Relaxed structures from a DFT study of Co on C's site in SiC (F-43m)

They can include metastable forms and reference structures, such as a clean host or a free molecule. Learned potentials proposed many of the starting structures, and made any amorphous part.

A periodic cell (C35CoSi36, charge -1), relaxed in r2SCAN:
72
Lattice="0 -4.3567 8.7134 8.7134 0 4.3567 -4.3567 8.7134 0" pbc="T T T"
C -1.132 3.279 1.104
Si 2.187 -0.02 2.206
Si -0.035 2.195 2.218
Si 2.16 4.342 2.208
Si -2.201 4.359 2.196
Si -0.004 6.512 2.197
C 1.071 -1.102 3.282
C -1.107 1.086 3.296
C 3.278 1.082 3.304
C 1.079 3.279 3.309
C -1.102 5.431 3.283
C 3.257 5.44 3.277
C 1.085 7.606 3.274
Si 4.329 8.692 4.345
Si -0.008 -0.004 4.371
Si 4.36 -0.013 4.365
Si 2.173 2.177 4.369
Si 6.523 2.175 4.367
Si -0.014 4.357 4.385
Si 4.346 4.352 4.362
Si -2.188 6.526 4.363
Si 2.173 6.524 4.364
C 3.261 -1.099 5.417
C 3.257 7.612 5.448
C 1.091 1.083 5.455
C 5.444 1.081 5.463
C -1.099 3.253 5.451
C 3.262 3.267 5.452
C -3.28 5.434 5.463
C 5.428 5.446 5.457
C 1.088 5.455 5.456
Si -0.03 -2.197 6.545
Si 4.353 -2.156 6.548
Si 2.203 -0.011 6.546
Si 6.546 -0.003 6.547
Si -0.007 2.171 6.544
Si 4.352 2.188 6.543
Si -2.198 4.324 6.544
Si 2.169 4.352 6.545
Si 4.341 6.534 6.545
C 1.004 -1.077 7.61
C 5.484 -1.099 7.629
C -1.103 1.084 7.63
C 3.263 1.118 7.629
C -3.289 3.232 7.615
C 1.082 3.254 7.631
C 5.44 3.263 7.64
C -1.061 5.361 7.59
C 3.26 5.432 7.636
Si 2.629 -1.739 8.264
Si 6.533 -2.185 8.72
Si -0.028 -0.006 8.732
Si 4.345 -0.019 8.684
Si -2.191 2.171 8.719
Si 2.171 2.176 8.718
Si 6.526 2.173 8.727
Si -0.013 4.326 8.726
Si 4.343 4.342 8.726
Co 1.355 -2.972 9.527
C 5.425 -3.28 9.804
C 7.611 -1.098 9.811
C 1.084 1.068 9.812
C 5.429 1.08 9.802
C -1.083 3.228 9.818
C 3.252 3.256 9.813
C 3.287 -1.078 9.887
Si 4.351 -2.195 10.919
Si 6.521 -0.006 10.897
Si 4.342 2.157 10.888
Si 2.156 4.34 10.893
C 7.581 -3.279 11.973
C 5.44 -1.094 11.993

A periodic cell (C35CoSi36, charge -1, atomic moments summing to 0.9 μB), relaxed in r2SCAN:
72
Lattice="0 -4.3567 8.7134 8.7134 0 4.3567 -4.3567 8.7134 0" pbc="T T T"
Co 1.085 1.13 0.91
C -1.106 3.285 1.099
Si 2.221 -0.011 2.248
Si 2.182 4.349 2.183
Si -2.19 4.369 2.188
Si 0 6.52 2.18
Si -0.053 2.214 2.274
C 1.086 -1.107 3.299
C -1.124 1.087 3.32
C 3.307 1.097 3.315
C 1.095 3.302 3.306
C -1.095 5.443 3.278
C 3.263 5.439 3.266
C 1.083 7.611 3.266
Si 4.184 8.57 4.242
Si 2.155 6.497 4.349
Si -0.001 0.005 4.366
Si 4.38 0.001 4.376
Si -2.186 2.186 4.382
Si 2.185 2.191 4.359
Si 6.542 2.181 4.363
Si -0.011 4.364 4.378
Si 4.358 4.361 4.357
Si -2.18 6.525 4.377
C 3.277 -1.089 5.446
C 1.092 1.106 5.439
C 1.088 5.438 5.441
C 5.467 1.09 5.461
C -1.098 3.273 5.456
C 3.276 3.274 5.454
C -3.273 5.436 5.464
C 5.436 5.455 5.453
C 3.203 7.557 5.455
Si -0.004 -2.187 6.55
Si 2.188 0.021 6.518
Si 6.551 0.002 6.545
Si -0.006 2.183 6.54
Si 4.367 2.186 6.54
Si 2.179 4.359 6.541
Si 0.029 6.538 6.521
Si 4.35 6.541 6.542
Si -2.188 4.355 6.558
C 1.083 -1.055 7.594
C 5.456 -1.086 7.622
C -1.087 1.091 7.632
C 3.276 1.095 7.619
C -3.277 3.221 7.596
C 1.089 3.264 7.625
C 5.445 3.273 7.637
C -1.035 5.434 7.571
C 3.266 5.445 7.633
Si 2.39 -2.011 8.578
Si 6.533 -2.175 8.715
Si 0.001 -0.003 8.721
Si 4.394 0.031 8.702
Si -2.185 2.182 8.718
Si 2.175 2.172 8.706
Si -0.013 4.352 8.708
Si 4.35 4.356 8.721
C 5.42 -3.267 9.786
C 7.625 -1.092 9.811
C 3.344 -1.016 9.822
C 1.096 1.076 9.807
C 5.454 1.096 9.808
C -1.08 3.251 9.81
C 3.256 3.257 9.8
Si 4.36 -2.171 10.9
Si 6.539 0.004 10.901
Si 4.348 2.153 10.877
Si 2.14 4.347 10.862
C 7.556 -3.271 11.928
C 5.452 -1.086 11.99

A periodic cell (C35CoSi36, charge +1), relaxed in r2SCAN:
72
Lattice="0 -4.3567 8.7134 8.7134 0 4.3567 -4.3567 8.7134 0" pbc="T T T"
C -1.141 3.273 1.073
Co 1.873 1.863 1.873
Si 2.235 -0.157 2.233
Si -0.149 2.232 2.236
Si -2.212 4.356 2.178
Si 0.005 6.496 2.171
C 1.07 -1.147 3.278
C -1.144 1.072 3.278
C 3.281 1.083 3.276
C 1.092 3.28 3.276
C -1.099 5.425 3.261
C 3.268 5.442 3.266
C 1.085 7.605 3.256
Si -0.011 -0.01 4.337
Si 4.352 -0.018 4.343
Si -0.012 4.343 4.349
Si 4.346 4.341 4.347
Si 2.175 6.522 4.342
Si 2.165 2.164 4.386
Si 6.508 2.174 4.351
Si -2.183 6.5 4.365
C 3.263 -1.103 5.426
C 1.07 1.077 5.427
C 5.43 1.076 5.433
C -1.102 3.248 5.436
C 3.263 3.257 5.439
C -3.282 5.422 5.44
C 1.1 5.438 5.424
C 5.425 5.434 5.437
C 3.272 7.631 5.457
Si -0.01 -2.182 6.503
Si 2.174 -0.001 6.5
Si 6.506 -0.004 6.533
Si -0.014 2.161 6.527
Si 4.347 2.168 6.526
Si -2.18 4.344 6.513
Si 2.17 4.343 6.525
Si 0.009 6.527 6.502
Si 4.345 6.506 6.535
C 1.073 -1.088 7.57
C 5.433 -1.106 7.609
C -1.099 1.066 7.611
C 3.256 1.076 7.607
C -3.256 3.267 7.634
C 1.076 3.254 7.609
C 5.427 3.257 7.62
C -1.074 5.423 7.572
C 3.251 5.428 7.613
Si 2.236 -2.13 8.562
Si 6.526 -2.192 8.695
Si -0.008 -0.025 8.7
Si 4.345 -0.009 8.695
Si -2.18 2.14 8.709
Si 2.165 2.164 8.694
Si 6.5 2.173 8.723
Si -0.013 4.339 8.704
Si 4.338 4.342 8.706
C 5.445 -3.29 9.788
C 3.282 -1.083 9.8
C 7.607 -1.103 9.781
C 1.081 1.066 9.781
C 5.424 1.081 9.811
C -1.079 3.208 9.784
C 3.256 3.249 9.796
Si 4.391 -2.2 10.873
Si 2.171 0.028 10.874
Si 6.526 -0.015 10.881
Si 4.341 2.165 10.884
Si 2.17 4.331 10.879
C 7.627 -3.261 11.983
C 5.435 -1.101 11.97
Si 4.301 4.299 13.013

A periodic cell (C35CoSi36, charge +3, atomic moments summing to 1.8 μB), relaxed in r2SCAN:
72
Lattice="0 -4.3567 8.7134 8.7134 0 4.3567 -4.3567 8.7134 0" pbc="T T T"
C -1.13 3.28 1.062
Co 1.986 1.928 1.991
Si 2.247 -0.229 2.247
Si -0.181 2.258 2.238
Si -2.219 4.361 2.178
Si 0 6.503 2.171
C 1.053 -1.139 3.276
C -1.123 1.07 3.27
C 3.264 1.086 3.263
C 1.109 3.287 3.267
C -1.105 5.432 3.253
C 3.271 5.455 3.268
C 1.078 7.612 3.251
Si 4.347 4.348 4.349
Si 2.156 6.517 4.34
Si -0.018 -0.013 4.355
Si 4.365 -0.033 4.361
Si 6.508 2.17 4.354
Si -0.036 4.365 4.356
Si -2.186 6.499 4.365
Si 2.157 2.189 4.454
C 3.253 -1.1 5.427
C 1.063 1.078 5.44
C 5.426 1.083 5.433
C -1.101 3.255 5.434
C -3.285 5.428 5.435
C 1.092 5.432 5.428
C 5.426 5.437 5.43
C 3.271 3.271 5.451
C 3.261 7.624 5.456
Si -0.012 -2.184 6.497
Si 2.176 0.004 6.507
Si 6.502 -0.004 6.527
Si -0.018 2.174 6.534
Si 4.349 2.172 6.533
Si -2.188 4.351 6.505
Si 2.167 4.351 6.534
Si 0.003 6.534 6.505
Si 4.338 6.496 6.528
C 1.058 -1.081 7.582
C 5.433 -1.102 7.613
C -1.103 1.078 7.607
C 3.251 1.081 7.607
C -3.256 3.264 7.618
C 1.076 3.26 7.608
C 5.431 3.257 7.618
C -1.085 5.427 7.594
C 3.253 5.433 7.613
Si 2.235 -2.103 8.537
Si 6.535 -2.187 8.691
Si -0.015 0.001 8.696
Si 4.351 0.008 8.675
Si -2.189 2.137 8.698
Si 2.166 2.176 8.69
Si 6.502 2.18 8.716
Si 0.002 4.342 8.696
Si 4.339 4.345 8.7
C 5.45 -3.284 9.783
C 3.27 -1.074 9.822
C 7.607 -1.1 9.786
C 1.076 1.085 9.778
C 5.428 1.073 9.803
C -1.082 3.219 9.765
C 3.257 3.253 9.788
Si 4.453 -2.174 10.869
Si 6.533 -0.007 10.878
Si 2.174 0.09 10.879
Si 4.339 2.163 10.863
Si 2.164 4.326 10.864
C 7.615 -3.259 11.973
C 5.448 -1.088 11.981
Si 4.213 4.215 12.924

A periodic cell (C35CoSi36, charge -3), relaxed in r2SCAN:
72
Lattice="0 -4.3567 8.7134 8.7134 0 4.3567 -4.3567 8.7134 0" pbc="T T T"
C -1.176 3.386 1.012
Co 0.913 1.279 1.422
Si 2.309 -0.047 2.211
Si -2.197 4.399 2.197
Si 0.036 6.506 2.177
Si -0.411 2.56 2.486
C 1.109 -1.117 3.282
C -1.12 1.031 3.325
C 3.362 1.063 3.317
C 1.168 3.271 3.27
C 3.28 5.44 3.262
C -1.075 5.467 3.269
C 1.115 7.606 3.264
Si 0.028 -0.003 4.346
Si 2.218 2.152 4.337
Si 6.553 2.181 4.34
Si -0.015 4.332 4.334
Si 4.41 -0.013 4.385
Si 8.69 0.031 4.354
Si -2.16 2.2 4.357
Si 4.367 4.365 4.352
Si -2.156 6.527 4.372
Si 2.186 6.507 4.358
C 1.112 1.094 5.434
C 3.285 3.264 5.438
C 1.091 5.433 5.434
C 5.425 5.47 5.448
C 3.249 7.603 5.438
C 3.294 -1.095 5.454
C 5.488 1.094 5.459
C -1.077 3.266 5.473
C -3.254 5.438 5.455
Si 0.005 -2.18 6.533
Si 2.201 0.004 6.528
Si 6.564 -0.004 6.532
Si 0.016 2.18 6.533
Si 4.372 2.177 6.532
Si 2.196 4.364 6.523
Si 0.016 6.521 6.538
Si 4.353 6.551 6.53
Si -2.168 4.356 6.553
C 1.104 -1.082 7.6
C 5.451 -1.089 7.619
C -1.076 1.101 7.611
C 3.288 1.084 7.616
C -3.271 3.272 7.629
C 1.114 3.265 7.619
C 5.425 3.277 7.626
C -1.065 5.439 7.607
C 3.273 5.452 7.623
Si 2.203 -2.201 8.722
Si 6.545 -2.176 8.712
Si 0.013 0.01 8.689
Si 4.385 0.017 8.71
Si -2.174 2.177 8.713
Si 2.202 2.166 8.706
Si 0.004 4.356 8.705
Si 4.356 4.369 8.714
C 5.447 -3.273 9.792
C 3.317 -1.08 9.791
C 7.638 -1.086 9.8
C 1.124 1.067 9.794
C 5.454 1.113 9.808
C -1.03 3.212 9.79
C 3.275 3.262 9.8
Si 4.368 -2.187 10.887
Si 2.222 -0.011 10.87
Si 6.547 0.017 10.885
Si 4.366 2.174 10.896
Si 2.18 4.357 10.869
C 7.603 -3.269 11.929
C 5.453 -1.087 11.969

A periodic cell (C35CoSi36, charge -2, atomic moments summing to 0.3 μB), relaxed in r2SCAN:
72
Lattice="0 -4.3567 8.7134 8.7134 0 4.3567 -4.3567 8.7134 0" pbc="T T T"
C -1.13 3.285 1.103
Si 2.198 -0.006 2.203
Si -0.024 2.185 2.195
Si 2.167 4.348 2.203
Si -2.197 4.367 2.191
Si -0.002 6.506 2.192
C 1.076 -1.097 3.28
C -1.095 1.09 3.291
C 3.288 1.08 3.311
C 1.082 3.28 3.303
C -1.1 5.433 3.281
C 3.261 5.442 3.273
C 1.087 7.606 3.271
Si 4.316 8.706 4.34
Si -0.004 0.004 4.37
Si 4.365 -0.008 4.37
Si -2.177 2.172 4.368
Si 2.179 2.176 4.366
Si 6.529 2.175 4.366
Si -0.012 4.363 4.384
Si 4.348 4.359 4.361
Si -2.186 6.525 4.363
Si 2.178 6.522 4.365
C 3.263 -1.098 5.415
C 3.257 7.613 5.445
C 1.095 1.086 5.453
C 5.451 1.084 5.46
C -1.096 3.259 5.451
C 3.266 3.27 5.45
C -3.279 5.436 5.461
C 5.428 5.448 5.455
C 1.09 5.457 5.454
Si -0.032 -2.198 6.542
Si 4.351 -2.159 6.544
Si 2.21 -0.005 6.542
Si 6.556 0.007 6.542
Si -0.006 2.17 6.539
Si 4.357 2.186 6.538
Si -2.197 4.331 6.542
Si 2.173 4.361 6.54
Si 4.341 6.535 6.54
C 1.006 -1.077 7.611
C 5.488 -1.094 7.625
C -1.1 1.087 7.629
C 3.267 1.122 7.625
C -3.289 3.235 7.613
C 1.083 3.259 7.629
C 5.445 3.266 7.638
C -1.066 5.364 7.592
C 3.264 5.435 7.633
Si 2.633 -1.733 8.272
Si 6.536 -2.186 8.718
Si -0.027 0 8.733
Si 4.354 -0.003 8.683
Si -2.189 2.172 8.719
Si 2.175 2.175 8.715
Si -0.018 4.332 8.728
Si 4.346 4.35 8.723
Co 1.368 -2.986 9.509
C 5.423 -3.277 9.799
C 7.615 -1.095 9.808
C 1.091 1.07 9.809
C 5.439 1.086 9.798
C -1.08 3.225 9.818
C 3.255 3.258 9.808
C 3.3 -1.062 9.882
Si 4.35 -2.196 10.914
Si 6.527 0.002 10.893
Si 4.345 2.156 10.882
Si 2.154 4.344 10.883
C 7.57 -3.279 11.957
C 5.444 -1.091 11.99

A periodic cell (C35CoSi36, charge -2, atomic moments summing to 1.3 μB), relaxed in r2SCAN:
72
Lattice="0 -4.3567 8.7134 8.7134 0 4.3567 -4.3567 8.7134 0" pbc="T T T"
Co 1.24 1.006 1.006
C -1.116 3.298 1.084
Si -0.016 2.186 2.178
Si -2.187 4.369 2.183
Si 0.011 6.513 2.186
Si 2.293 -0.133 2.359
C 1.078 -1.154 3.35
C -1.103 1.092 3.296
C 3.324 1.096 3.34
C 1.093 3.291 3.278
C -1.093 5.439 3.282
C 3.262 5.444 3.265
C 1.089 7.612 3.269
Si 2.182 2.197 4.346
Si 4.212 8.644 4.286
Si -0.004 0.006 4.362
Si 4.391 -0.003 4.386
Si -2.173 2.187 4.365
Si 6.534 2.191 4.353
Si -0.006 4.352 4.365
Si 4.353 4.363 4.354
Si -2.177 6.505 4.4
Si 2.161 6.507 4.352
C 1.09 1.119 5.425
C 1.086 5.438 5.442
C 3.278 -1.088 5.451
C 5.473 1.095 5.466
C -1.097 3.274 5.452
C 3.271 3.278 5.45
C -3.277 5.425 5.477
C 5.432 5.46 5.453
C 3.209 7.574 5.453
Si -0.012 -2.173 6.544
Si 2.184 0.037 6.503
Si 6.553 0.005 6.549
Si -0.011 2.189 6.538
Si 4.366 2.193 6.536
Si 2.177 4.359 6.543
Si 0.016 6.537 6.53
Si 4.348 6.547 6.546
Si -2.191 4.351 6.56
C 5.45 -1.083 7.619
C 1.073 -1.012 7.554
C -1.102 1.1 7.625
C 3.272 1.104 7.61
C -3.288 3.242 7.61
C 1.081 3.27 7.626
C 5.447 3.277 7.631
C -1.066 5.446 7.581
C 3.26 5.445 7.633
Si 2.287 -1.998 8.579
Si 6.525 -2.171 8.712
Si -0.008 0.007 8.706
Si 4.382 0.033 8.697
Si -2.193 2.193 8.719
Si 2.172 2.177 8.703
Si -0.03 4.359 8.711
Si 4.348 4.355 8.72
C 5.415 -3.266 9.786
C 7.613 -1.086 9.803
C 3.324 -1.016 9.803
C 1.099 1.074 9.802
C 5.453 1.104 9.799
C -1.055 3.22 9.807
C 3.253 3.261 9.797
Si 4.339 -2.174 10.887
Si 2.185 -0.008 10.89
Si 6.53 0.007 10.896
Si 4.346 2.165 10.879
Si 2.141 4.351 10.866
C 7.553 -3.264 11.927
C 5.438 -1.083 11.98

A periodic cell (C35CoSi36, atomic moments summing to 0.5 μB), relaxed in r2SCAN:
72
Lattice="0 -4.3567 8.7134 8.7134 0 4.3567 -4.3567 8.7134 0" pbc="T T T"
C -1.119 3.248 1.071
Co 2.017 2.004 2.013
Si 2.229 -0.078 2.227
Si -0.067 2.212 2.216
Si -2.2 4.345 2.169
Si -0.015 6.505 2.165
C 1.069 -1.125 3.257
C -1.115 1.07 3.256
C 3.326 1.074 3.321
C 1.083 3.316 3.316
C -1.107 5.428 3.259
C 3.267 5.441 3.264
C 1.074 7.594 3.252
Si -0.007 -0.009 4.331
Si 6.519 2.157 4.341
Si 4.346 4.34 4.341
Si 2.159 6.506 4.345
Si 4.362 -0.024 4.357
Si 2.17 2.166 4.404
Si -0.018 4.35 4.359
Si -2.193 6.509 4.351
C 3.257 -1.111 5.432
C 1.068 1.07 5.439
C 5.446 1.068 5.441
C -1.106 3.25 5.436
C 3.267 3.262 5.446
C -3.286 5.422 5.436
C 1.075 5.434 5.44
C 5.429 5.429 5.432
C 3.237 7.587 5.44
Si -0.025 -2.198 6.511
Si 2.169 -0.019 6.514
Si 6.526 -0.019 6.525
Si -0.022 2.162 6.527
Si 4.353 2.163 6.522
Si -2.199 4.332 6.521
Si 2.163 4.346 6.526
Si -0.009 6.522 6.519
Si 4.34 6.513 6.521
C 1.066 -1.111 7.591
C 5.434 -1.107 7.604
C -1.1 1.064 7.613
C 3.256 1.074 7.601
C -3.28 3.231 7.598
C 1.068 3.254 7.608
C 5.433 3.253 7.614
C -1.107 5.42 7.59
C 3.252 5.429 7.611
Si 2.217 -2.146 8.641
Si 6.523 -2.192 8.693
Si -0.011 -0.033 8.701
Si 4.359 -0.003 8.69
Si -2.196 2.151 8.695
Si 2.161 2.161 8.687
Si 6.519 2.171 8.706
Si -0.034 4.339 8.699
Si 4.34 4.339 8.699
C 5.43 -3.296 9.766
C 7.612 -1.102 9.777
C 3.318 -1.042 9.788
C 1.071 1.072 9.777
C 5.441 1.079 9.786
C -1.106 3.227 9.781
C 3.25 3.242 9.781
Si 4.405 -2.195 10.873
Si 2.171 0.042 10.877
Si 6.528 -0.012 10.874
Si 4.343 2.153 10.866
Si 2.149 4.324 10.86
C 7.577 -3.285 11.934
C 5.444 -1.098 11.972
Si 4.272 4.29 12.993

A periodic cell (C35CoSi36, charge +2, atomic moments summing to 1 μB), relaxed in r2SCAN:
72
Lattice="0 -4.3567 8.7134 8.7134 0 4.3567 -4.3567 8.7134 0" pbc="T T T"
C -1.137 3.276 1.062
Co 1.948 1.892 1.94
Si -0.16 2.249 2.227
Si -2.214 4.358 2.176
Si 0.007 6.496 2.17
Si 2.256 -0.224 2.267
C 1.055 -1.156 3.286
C -1.126 1.07 3.269
C 3.271 1.062 3.264
C 1.099 3.279 3.266
C -1.1 5.427 3.257
C 3.271 5.447 3.267
C 1.083 7.606 3.255
Si -0.014 -0.012 4.347
Si -0.024 4.349 4.348
Si 4.347 4.344 4.349
Si 2.165 6.516 4.342
Si 4.358 -0.032 4.356
Si 2.164 2.181 4.412
Si 6.506 2.169 4.351
Si -2.186 6.492 4.37
C 3.257 -1.107 5.432
C 1.069 1.08 5.43
C 5.43 1.073 5.434
C -1.098 3.251 5.434
C 3.268 3.261 5.443
C -3.284 5.419 5.443
C 1.093 5.43 5.425
C 5.425 5.434 5.433
C 3.265 7.623 5.456
Si -0.016 -2.185 6.499
Si 2.174 0.003 6.503
Si 6.507 -0.007 6.532
Si -0.016 2.167 6.53
Si 4.35 2.168 6.528
Si -2.183 4.342 6.513
Si 2.166 4.343 6.529
Si 0.005 6.526 6.51
Si 4.339 6.498 6.532
C 1.057 -1.081 7.569
C 5.431 -1.104 7.613
C -1.101 1.071 7.608
C 3.254 1.078 7.606
C -3.257 3.262 7.626
C 1.075 3.255 7.61
C 5.431 3.254 7.617
C -1.085 5.423 7.591
C 3.249 5.427 7.613
Si 2.227 -2.101 8.544
Si 6.53 -2.189 8.693
Si -0.013 -0.012 8.697
Si 4.347 0.001 8.685
Si -2.185 2.138 8.702
Si 2.168 2.17 8.692
Si 6.507 2.174 8.716
Si -0.005 4.339 8.701
Si 4.34 4.341 8.701
C 5.447 -3.286 9.786
C 3.274 -1.083 9.803
C 7.606 -1.102 9.782
C 1.084 1.07 9.78
C 5.428 1.077 9.805
C -1.077 3.207 9.772
C 3.258 3.251 9.792
Si 4.421 -2.181 10.874
Si 6.529 -0.011 10.877
Si 2.177 0.054 10.882
Si 4.341 2.162 10.872
Si 2.166 4.327 10.87
C 7.618 -3.263 11.977
C 5.441 -1.094 11.976
Si 4.257 4.255 12.97

A periodic cell (C35CoSi36, charge +1), relaxed in r2SCAN:
72
Lattice="0 -4.3567 8.7134 8.7134 0 4.3567 -4.3567 8.7134 0" pbc="T T T"
C -1.084 3.25 1.07
Si -0.023 2.184 2.187
Si -2.19 4.348 2.193
Si -0.018 6.533 2.189
Si 2.233 -0.064 2.346
C 1.102 3.248 3.245
C 1.069 -1.116 3.323
C -1.078 1.067 3.254
C 3.278 1.1 3.322
C -1.102 5.437 3.274
C 3.252 5.453 3.276
C 1.064 7.622 3.273
Si 4.175 8.644 4.292
Si -0.011 -0.008 4.385
Si 4.361 -0.002 4.389
Si 2.175 2.186 4.378
Si 6.498 2.18 4.354
Si -0.018 4.341 4.354
Si 4.335 4.358 4.364
Si -2.188 6.514 4.39
Si 2.136 6.515 4.358
C 1.074 1.101 5.446
C -1.099 3.258 5.443
C 1.07 5.428 5.443
C 3.257 -1.093 5.458
C 5.437 1.093 5.466
C 3.252 3.275 5.457
C -3.294 5.439 5.461
C 5.43 5.436 5.459
C 3.204 7.595 5.46
Si 4.347 -2.177 6.54
Si 2.171 0.026 6.524
Si 6.51 -0.008 6.543
Si -0.014 2.18 6.542
Si 4.343 2.186 6.543
Si -2.202 4.354 6.503
Si 2.166 4.359 6.543
Si 4.345 6.537 6.545
Si -0.019 -2.18 6.551
C 5.43 -1.089 7.633
C 1.067 -1.043 7.604
C -1.11 1.092 7.626
C 3.256 1.097 7.628
C -3.276 3.256 7.623
C 1.075 3.267 7.627
C 5.435 3.266 7.631
C -1.096 5.433 7.614
C 3.249 5.451 7.631
Si 6.521 -2.172 8.723
Si 2.231 -2.024 8.651
Si -0.012 0.021 8.708
Si 4.359 0.025 8.712
Si -2.202 2.14 8.728
Si 2.162 2.181 8.716
Si 6.529 2.184 8.713
Si 0.017 4.364 8.719
Si 4.334 4.358 8.717
Co 1.805 -4.014 9.067
C 5.418 -3.258 9.805
C 7.605 -1.089 9.817
C 3.276 -1.041 9.815
C 1.069 1.095 9.808
C 5.442 1.103 9.81
C -1.095 3.258 9.799
C 3.245 3.27 9.807
Si 4.334 -2.173 10.898
Si 2.173 0.021 10.892
Si 6.516 0 10.9
Si 4.337 2.182 10.89
Si 2.134 4.354 10.879
C 7.555 -3.26 11.963
C 5.421 -1.081 11.989

A periodic cell (C71CoSi72, charge +1), relaxed in r2SCAN:
144
Lattice="-8.7134 -6.535 6.535 -8.7134 -6.535 -6.535 8.7134 -6.535 6.535" pbc="T T T"
C -9.774 -7.595 -5.422
Si -6.466 -6.69 -4.29
C -5.428 -5.433 -3.251
C -7.629 -7.673 -3.242
Si -10.888 -8.713 -2.18
Si -6.527 -8.743 -2.158
Si -8.712 -6.535 -2.184
Si -4.349 -6.544 -2.176
C -11.978 -9.802 -1.093
C -7.625 -9.816 -1.082
C -3.27 -9.803 -1.094
C -9.799 -7.624 -1.094
C -5.446 -7.626 -1.091
C -3.264 -5.443 -1.093
Si -8.715 -13.068 0.001
Si -10.887 -10.89 -0.004
Si -6.536 -10.898 0.004
Si -2.198 -10.881 0.004
Si -8.713 -8.717 -0.002
Si -4.359 -8.713 -0.001
Si -6.536 -6.538 -0.003
Si -2.176 -6.536 -0.004
Si -4.349 -4.354 0.001
Si -2.167 -2.17 0.001
C -11.976 -11.987 1.084
C -7.625 -11.979 1.09
C -3.271 -11.98 1.088
C -9.803 -9.801 1.091
C -5.447 -9.804 1.086
C -1.136 -9.777 1.082
C -7.623 -7.625 1.085
C -3.276 -7.616 1.084
C 1.086 -7.626 1.082
C -5.447 -5.443 1.082
C -1.086 -5.448 1.084
C -3.253 -3.26 1.087
C 1.09 -3.273 1.091
Co 1.851 -11.221 1.847
Si -10.885 -13.072 2.18
Si -6.536 -13.065 2.172
Si -2.199 -13.065 2.188
Si -13.023 -10.894 2.175
Si -8.712 -10.889 2.18
Si -4.364 -10.889 2.178
Si -0.154 -10.825 2.246
Si -10.884 -8.708 2.179
Si -6.536 -8.715 2.173
Si -2.206 -8.692 2.185
Si 2.179 -8.669 2.177
Si -8.709 -6.536 2.173
Si -4.361 -6.531 2.171
Si -0.003 -6.537 2.176
Si -2.171 -4.361 2.172
Si 2.179 -4.365 2.181
Si 0.003 -2.199 2.189
C -11.976 -14.163 3.267
C -7.625 -14.15 3.255
C -3.27 -14.163 3.267
C -9.802 -11.977 3.27
C -5.446 -11.982 3.265
C -1.138 -11.988 3.293
C -11.97 -9.794 3.274
C -7.622 -9.794 3.274
C -3.278 -9.799 3.27
C 1.101 -9.786 3.284
C -9.794 -7.617 3.276
C -5.448 -7.627 3.259
C -1.093 -7.625 3.267
C 3.276 -7.616 3.276
C 1.087 -5.451 3.266
C -3.259 -5.449 3.253
C -1.091 -3.274 3.267
C 3.272 -3.279 3.27
Si -6.527 -15.227 4.327
Si -6.524 -6.532 4.336
Si -4.333 -4.349 4.327
Si -10.887 -15.249 4.358
Si -8.712 -13.07 4.354
Si -4.358 -13.069 4.355
Si -10.883 -10.888 4.36
Si -6.536 -10.895 4.353
Si -2.207 -10.884 4.378
Si 2.178 -10.892 4.4
Si -8.709 -8.706 4.362
Si -4.363 -8.71 4.358
Si -0.01 -8.71 4.362
Si 4.363 -8.709 4.361
Si -2.179 -6.534 4.357
Si 2.175 -6.533 4.361
Si -0.001 -4.364 4.358
Si 4.359 -4.362 4.359
C -7.629 -16.312 5.396
C -9.798 -14.162 5.445
C -5.447 -14.158 5.441
C -7.623 -11.98 5.444
C 1.083 -11.984 5.444
C -5.447 -9.81 5.442
C -1.094 -9.803 5.447
C -3.272 -7.624 5.446
C 1.087 -7.626 5.445
C -5.417 -5.454 5.396
C -1.091 -5.447 5.446
C 3.268 -5.448 5.447
C -9.775 -18.491 5.472
C -3.277 -11.985 5.454
C -9.793 -9.792 5.452
C 3.277 -9.794 5.453
C -7.599 -7.598 5.473
C 5.459 -7.618 5.452
Si -6.465 -17.359 6.378
Si -8.712 -15.254 6.534
Si -4.352 -15.243 6.524
Si -6.535 -13.069 6.531
Si -2.176 -13.073 6.533
Si -8.71 -10.895 6.534
Si -4.36 -10.898 6.539
Si -0.004 -10.893 6.536
Si -6.524 -8.736 6.538
Si -2.18 -8.711 6.537
Si 2.177 -8.71 6.538
Si -8.723 -6.545 6.522
Si -4.359 -6.535 6.536
Si 4.354 -6.535 6.536
C -5.427 -16.321 7.635
C -3.266 -14.161 7.625
C -5.446 -11.985 7.628
C -1.087 -11.986 7.623
C -3.26 -9.815 7.622
C 1.088 -9.804 7.621
C -5.419 -7.673 7.616
C -1.09 -7.624 7.623
C 3.269 -7.623 7.623
Si -4.35 -13.069 8.715
Si -2.172 -10.896 8.71
Si 2.18 -10.89 8.705
Si -4.334 -8.741 8.721
Si 0.001 -8.711 8.707
Si 4.36 -8.712 8.707
C -3.255 -11.981 9.81
C 1.091 -11.981 9.797
C -1.091 -9.801 9.795
C 3.272 -9.8 9.79
Si -2.168 -13.069 10.898
Si 0.004 -10.88 10.869
